Crystal record: Pb2CSn (P3m1)

Pb2CSn was derived from Si2GeSn (P3m1; itself made from Ge by substitution) by replacing Si by Pb, then replacing Ge by C.

How was it computed?
VASP relaxed the cell in r2SCAN, with PBE PAW potentials (C, Sn_d, Pb_d), a 520 eV cutoff, Gaussian smearing of 0.1 eV. A copy was also relaxed with PBE (VASP) and the machine-learned potential PET-OMAD-S.

Computing times, on virtual CPUs of a shared server
Method | k-points | One run
r2SCAN (VASP) | 10×10×5 | not given
r2SCAN (GPAW) | 10×10×5 | 57 s on 8 CPUs
PBE (VASP) | 10×10×5 | not given
rSCAN (GPAW) | 10×10×5 | 4.8 min on 2 CPUs
PET-OMAD-S | n/a | under 1 s on 1 CPU
One run is the wall time to compute the 4-atom cell from scratch, at fixed geometry with those k-points, plus any analysis of its bands, orbitals and charges, which differs between methods.

An atom moved by 0.9 Å as the cell relaxed, so its bonds may not be those that it was built with. The cell's proportions changed by 50% as it relaxed. The density of states is a broadened average over interpolated bands, and can be 20% or more from the value at the Fermi level itself. The formation energy's elemental references include diamond-cubic C.

Where are the atoms?
The crystal is trigonal (P3m1). Its primitive cell in JSON:
{"lattice_angstrom": [[3.6128, 0.0, 0.0], [-1.8064, -3.1288, 0.0], [0.0, 0.0, -9.209]], "species": ["Pb", "Pb", "C", "Sn"], "fractional": [[0.3333, 0.6667, 0.3719], [0.3333, 0.6667, 0.0212], [0.0, 0.0, 0.9181], [0.0, 0.0, 0.6889]]}

What does the calculation predict?
Formation energy (eV/atom): r2SCAN gives 0.761, PBE gives 0.757, PET-OMAD-S gives 0.800
Volume per atom (Å³): r2SCAN gives 26.02, PBE gives 26.73, PET-OMAD-S gives 25.01
Bulk modulus (GPa): PET-OMAD-S gives 46
Density of states within 0.4 eV of E_F (states/eV per atom): r2SCAN gives 0.47, PBE gives 0.48

It has no band gap in r2SCAN, and the states at the Fermi level are mainly Pb p and Sn p.

What is known of its stability?
At 0 K, PET-OMAD-S finds it unstable, with imaginary vibration in a supercell of 64 atoms (down to 35i cm⁻¹). In r2SCAN it is unstable against its elements.